Relaxed structures: Fe3Ga

Films of Fe3Ga with (10-10) faces were cut to different thicknesses. Each has the bulk's composition, and bare surfaces. The in-plane lattice was held at the bulk's, and all atoms relaxed.

The (10-10) surface of Fe3Ga (P63/mmc), 4.4 Å film, spin-polarized, relaxed in PBEsol:
8
Lattice="5.0935 0 0 0 4.1098 0 0 0 15.9407" pbc="T T F"
Ga 0 1.027 6.443
Fe 2.547 1.027 6.858
Fe 1.243 3.082 7.16
Fe 3.851 3.082 7.16
Fe 1.243 1.027 8.781
Fe 3.851 1.027 8.781
Fe 2.547 3.082 9.083
Ga 0 3.082 9.497

The (10-10) surface of Fe3Ga (P63/mmc), 8.8 Å film, spin-polarized, relaxed in PBEsol:
16
Lattice="5.0935 0 0 0 4.1098 0 0 0 20.3518" pbc="T T F"
Ga 0 1.027 6.478
Fe 2.547 1.027 6.719
Fe 1.313 3.082 7.258
Fe 3.78 3.082 7.258
Fe 1.31 1.027 8.704
Fe 3.784 1.027 8.704
Ga 0 3.082 9.442
Fe 2.547 3.082 9.372
Ga 2.547 1.027 10.91
Fe 0 1.027 10.979
Fe 1.237 3.082 11.648
Fe 3.857 3.082 11.648
Fe 1.233 1.027 13.093
Fe 3.86 1.027 13.093
Fe 0 3.082 13.633
Ga 2.547 3.082 13.874

The (10-10) surface of Fe3Ga (P63/mmc), 13.2 Å film, spin-polarized, relaxed in PBEsol:
24
Lattice="5.0935 0 0 0 4.1098 0 0 0 24.7628" pbc="T T F"
Ga 0 1.027 6.488
Fe 2.547 1.027 6.716
Fe 1.311 3.082 7.265
Fe 3.783 3.082 7.265
Fe 1.317 1.027 8.708
Fe 3.777 1.027 8.708
Fe 2.547 3.082 9.382
Ga 0 3.082 9.454
Ga 2.547 1.027 10.923
Fe 0 1.027 10.983
Fe 1.225 3.082 11.676
Fe 3.869 3.082 11.676
Fe 1.225 1.027 13.087
Fe 3.869 1.027 13.087
Fe 0 3.082 13.78
Ga 2.547 3.082 13.84
Ga 0 1.027 15.309
Fe 2.547 1.027 15.381
Fe 1.317 3.082 16.054
Fe 3.777 3.082 16.054
Fe 1.311 1.027 17.498
Fe 3.783 1.027 17.498
Fe 2.547 3.082 18.047
Ga 0 3.082 18.275
